Relaxed structures: InTaO4

In InTaO4, one In atom in 4 was replaced by Ga or Hg. All runs used one cell of 24 atoms, in which the atoms and the lattice relaxed.

InTaO4 (Pnc2), relaxed in r2SCAN+D3(BJ):
{"group": "Pnc2", "cell": {"a": 5.225, "b": 4.796, "c": 5.754}, "sites": [["In", "2a", 0, 0, 0.9978], ["O", "4c", 0.1923, 0.2102, 0.2858], ["O", "4c", 0.3475, 0.741, 0.5686], ["Ta", "2b", 0.5, 0, 0.3612]]}

Ga substituting for In in InTaO4 (Pnc2), 1 in 4, relaxed in HSE06:
24
Lattice="-5.1958 4.7811 0 5.1349 4.7142 0 0.0305 -4.7477 -5.7212" pbc="T T T"
Ga -0.03 4.748 -5.672
O -3.455 -1.088 -5.382
O 3.455 1.088 -5.382
O 1.802 -1.163 -5.319
O -1.802 1.163 -5.319
O -1.037 -1.004 -4.099
O -4.259 0.996 -4.123
O 1.037 1.004 -4.099
O -0.937 3.785 -4.123
Ta -2.646 0.027 -3.689
Ta 2.646 -0.027 -3.689
In 0.015 -2.322 -2.858
In -0.015 2.322 -2.858
O 3.361 1.237 -2.453
O -1.848 1.256 -2.501
O -3.347 3.525 -2.501
O 1.774 3.477 -2.453
O -1.015 3.392 -1.248
O 0.954 6.103 -1.248
O 0.931 1.29 -1.116
O 4.204 3.424 -1.116
Ta -2.598 2.391 -0.775
Ta 2.567 2.357 -0.8
In -0.03 4.748 -0.001

Ga substituting for In in InTaO4 (Pnc2), 1 in 4, relaxed in PBEsol:
24
Lattice="-5.1984 4.7839 0 5.136 4.7154 0 0.0312 -4.7497 -5.718" pbc="T T T"
Ga -0.031 4.75 -5.675
O -3.464 -1.082 -5.373
O 3.464 1.082 -5.373
O 1.802 -1.164 -5.304
O -1.802 1.164 -5.304
O -1.045 -1.013 -4.111
O -4.263 1.002 -4.128
O 1.045 1.013 -4.111
O -0.935 3.782 -4.128
Ta -2.649 0.03 -3.683
Ta 2.649 -0.03 -3.683
In 0.015 -2.32 -2.862
In -0.015 2.32 -2.862
O -1.85 1.257 -2.487
O -3.348 3.527 -2.487
O 3.362 1.237 -2.442
O 1.774 3.478 -2.442
O -1.019 3.398 -1.258
O 0.957 6.101 -1.258
O 0.932 1.288 -1.123
O 4.204 3.428 -1.123
Ta -2.599 2.392 -0.763
Ta 2.568 2.358 -0.797
In -0.031 4.75 -0.007

Ga substituting for In in InTaO4 (Pnc2), 1 in 4, relaxed in r2SCAN:
24
Lattice="-5.197 4.7872 0 5.1351 4.7192 0 0.0309 -4.7532 -5.7261" pbc="T T T"
Ga -0.031 4.753 -5.68
O -3.465 -1.088 -5.385
O 3.465 1.088 -5.385
O 1.798 -1.169 -5.317
O -1.798 1.168 -5.317
O -1.043 -1.011 -4.112
O -4.262 1.001 -4.132
O 1.043 1.011 -4.112
O -0.935 3.786 -4.132
Ta -2.649 0.028 -3.686
Ta 2.649 -0.028 -3.686
In 0.016 -2.322 -2.864
In -0.016 2.322 -2.864
O -1.847 1.254 -2.498
O -3.35 3.533 -2.498
O 3.366 1.236 -2.45
O 1.769 3.483 -2.45
O -1.018 3.399 -1.256
O 0.956 6.107 -1.256
O 0.93 1.286 -1.122
O 4.205 3.433 -1.122
Ta -2.598 2.394 -0.766
Ta 2.568 2.36 -0.795
In -0.031 4.753 -0.005

Ga substituting for In in InTaO4 (Pnc2), 1 in 4, relaxed in r2SCAN+D3(BJ):
24
Lattice="-5.1858 4.7798 0 5.1228 4.7106 0 0.0315 -4.7452 -5.7078" pbc="T T T"
Ga -0.031 4.745 -5.666
O -3.462 -1.084 -5.364
O 3.462 1.084 -5.364
O 1.789 -1.169 -5.293
O -1.789 1.169 -5.293
O -1.044 -1.013 -4.104
O -4.253 1.004 -4.122
O 1.044 1.013 -4.104
O -0.933 3.776 -4.122
Ta -2.645 0.03 -3.673
Ta 2.645 -0.03 -3.673
In 0.016 -2.317 -2.859
In -0.016 2.317 -2.859
O -1.84 1.252 -2.483
O -3.346 3.528 -2.483
O 3.362 1.233 -2.436
O 1.761 3.477 -2.436
O -1.016 3.396 -1.256
O 0.953 6.094 -1.256
O 0.928 1.281 -1.123
O 4.195 3.43 -1.123
Ta -2.593 2.39 -0.761
Ta 2.561 2.355 -0.792
In -0.031 4.745 -0.008

Hg substituting for In in InTaO4 (Pnc2), 1 in 4, spin-polarized, relaxed in HSE06:
24
Lattice="-5.38 4.838 0 5.2947 4.7436 0 0.0427 -4.7908 -5.7474" pbc="T T T"
Hg -0.043 4.791 -5.709
O 1.855 -1.177 -5.373
O -1.855 1.177 -5.373
O -3.281 -1.147 -5.335
O 3.281 1.147 -5.335
O -0.97 -0.978 -4.051
O -4.289 1.031 -4.093
O 0.97 0.978 -4.051
O -1.091 3.807 -4.093
Ta -2.623 -0.042 -3.708
Ta 2.623 0.042 -3.708
In -5.341 2.445 -2.858
In -0.039 2.393 -2.858
O 3.463 1.231 -2.5
O -1.893 1.267 -2.523
O 1.832 3.512 -2.5
O -3.488 3.571 -2.523
O 1.046 1.366 -1.248
O -1.019 3.385 -1.22
O 4.249 3.378 -1.248
O 0.934 6.197 -1.22
Ta -2.69 2.419 -0.847
Ta 2.647 2.372 -0.784
In -0.043 4.791 -0.003

Hg substituting for In in InTaO4 (Pnc2), 1 in 4, spin-polarized, relaxed in PBEsol:
24
Lattice="-5.3703 4.8301 0 5.3006 4.7531 0 0.0348 -4.7916 -5.7459" pbc="T T T"
Hg -0.035 4.792 -5.728
O 1.851 -1.172 -5.359
O -1.851 1.172 -5.359
O -3.29 -1.149 -5.324
O 3.29 1.149 -5.324
O -0.974 -0.985 -4.06
O -4.276 1.03 -4.097
O 0.974 0.985 -4.06
O -1.094 3.801 -4.097
Ta -2.63 -0.041 -3.697
Ta 2.63 0.041 -3.697
In -5.333 2.433 -2.87
In -0.037 2.397 -2.87
O 3.468 1.239 -2.485
O -1.887 1.265 -2.508
O 1.833 3.514 -2.485
O -3.483 3.565 -2.508
O 1.052 1.365 -1.264
O 4.248 3.388 -1.264
O -1.019 3.391 -1.226
O 0.949 6.193 -1.226
Ta -2.685 2.415 -0.843
Ta 2.65 2.377 -0.78
In -0.035 4.792 -0.006

Hg substituting for In in InTaO4 (Pnc2), 1 in 4, spin-polarized, relaxed in r2SCAN:
24
Lattice="-5.3741 4.8387 0 5.3031 4.7601 0 0.0355 -4.7994 -5.7544" pbc="T T T"
Hg -0.035 4.799 -5.736
O 1.848 -1.177 -5.373
O -1.848 1.177 -5.373
O -3.294 -1.154 -5.332
O 3.294 1.154 -5.332
O -0.973 -0.986 -4.064
O -4.278 1.034 -4.1
O 0.973 0.986 -4.064
O -1.096 3.805 -4.1
Ta -2.627 -0.044 -3.701
Ta 2.627 0.044 -3.701
In -5.336 2.438 -2.871
In -0.038 2.401 -2.871
O 3.473 1.235 -2.496
O -1.885 1.262 -2.516
O 1.83 3.525 -2.496
O -3.489 3.577 -2.516
O 1.055 1.371 -1.267
O 4.248 3.389 -1.267
O -1.019 3.392 -1.224
O 0.948 6.207 -1.224
Ta -2.687 2.419 -0.839
Ta 2.652 2.38 -0.778
In -0.035 4.799 -0.007

Hg substituting for In in InTaO4 (Pnc2), 1 in 4, spin-polarized, relaxed in r2SCAN+D3(BJ):
24
Lattice="-5.3594 4.8285 0 5.2902 4.7519 0 0.0346 -4.7902 -5.7361" pbc="T T T"
Hg -0.035 4.79 -5.723
O -3.292 -1.155 -5.309
O 1.839 -1.175 -5.349
O -1.839 1.175 -5.349
O 3.292 1.155 -5.309
O -0.97 -0.988 -4.055
O -4.266 1.033 -4.093
O 0.97 0.988 -4.055
O -1.093 3.795 -4.093
Ta -2.62 -0.044 -3.687
Ta 2.62 0.044 -3.687
In -5.322 2.43 -2.868
In -0.037 2.399 -2.868
O 3.469 1.232 -2.48
O -1.875 1.259 -2.501
O 1.821 3.52 -2.48
O -3.484 3.569 -2.501
O 1.053 1.365 -1.267
O 4.237 3.387 -1.267
O -1.017 3.39 -1.225
O 0.948 6.19 -1.225
Ta -2.68 2.414 -0.837
Ta 2.645 2.376 -0.774
In -0.035 4.79 -0.01
